Relaxed structures: SnSiO4

In SnSiO4, every Si atom was replaced by C or Ge. Each began in the structure of SnSiO4, and the atoms and the lattice relaxed within its symmetry.

SnSiO4 (I-4), relaxed in PBE (VASP):
{"group": "I-4", "cell": {"a": 5.324, "c": 7.84}, "sites": [["O", "8g", 0.1327, 0.279, 0.1352], ["Si", "2c", 0, 0.5, 0.25], ["Sn", "2a", 0, 0, 0]]}

SnSiO4 (I-4), relaxed in revPBE (SIESTA):
{"group": "I-4", "cell": {"a": 5.263, "c": 7.826}, "sites": [["O", "8g", 0.1507, 0.2826, 0.1352], ["Si", "2c", 0, 0.5, 0.25], ["Sn", "2a", 0, 0, 0]]}

SnCO4 (I-4), relaxed in r2SCAN (GPAW):
{"group": "I-4", "cell": {"a": 4.764, "c": 6.504}, "sites": [["C", "2c", 0, 0.5, 0.25], ["O", "8g", 0.1735, 0.326, 0.1344], ["Sn", "2a", 0, 0, 0]]}

SnCO4 (I-4), relaxed in revPBE (SIESTA):
{"group": "I-4", "cell": {"a": 4.88, "c": 6.774}, "sites": [["C", "2c", 0, 0.5, 0.25], ["O", "8g", 0.1726, 0.673, 0.3624], ["Sn", "2a", 0, 0, 0]]}

SnGeO4 (I-4), relaxed in PBE (VASP):
{"group": "I-4", "cell": {"a": 5.47, "c": 7.85}, "sites": [["Ge", "2c", 0, 0.5, 0.25], ["O", "8g", 0.1487, 0.2699, 0.1299], ["Sn", "2a", 0, 0, 0]]}

SnGeO4 (I-4), relaxed in r2SCAN (GPAW):
{"group": "I-4", "cell": {"a": 5.38, "c": 7.751}, "sites": [["Ge", "2c", 0, 0.5, 0.25], ["O", "8g", 0.151, 0.2689, 0.1291], ["Sn", "2a", 0, 0, 0]]}

SnGeO4 (I-4), relaxed in revPBE (SIESTA):
{"group": "I-4", "cell": {"a": 5.456, "c": 7.951}, "sites": [["Ge", "2c", 0, 0.5, 0.25], ["O", "8g", 0.1603, 0.2709, 0.1297], ["Sn", "2a", 0, 0, 0]]}

SnGeO4 (I-4), held on the lattice of SnSiO4, relaxed in PBE (VASP):
{"group": "I-4", "cell": {"a": 5.324, "c": 7.84}, "sites": [["Ge", "2c", 0, 0.5, 0.25], ["O", "8g", 0.1632, 0.2708, 0.1301], ["Sn", "2a", 0, 0, 0]]}

SnGeO4 (I-4), held on the lattice of SnSiO4, relaxed in r2SCAN (GPAW):
{"group": "I-4", "cell": {"a": 5.247, "c": 7.77}, "sites": [["Ge", "2c", 0, 0.5, 0.25], ["O", "8g", 0.164, 0.2697, 0.1293], ["Sn", "2a", 0, 0, 0]]}

SnGeO4 (I-4), held on the lattice of SnSiO4, relaxed in revPBE (SIESTA):
{"group": "I-4", "cell": {"a": 5.263, "c": 7.826}, "sites": [["Ge", "2c", 0, 0.5, 0.25], ["O", "8g", 0.1807, 0.2727, 0.1295], ["Sn", "2a", 0, 0, 0]]}
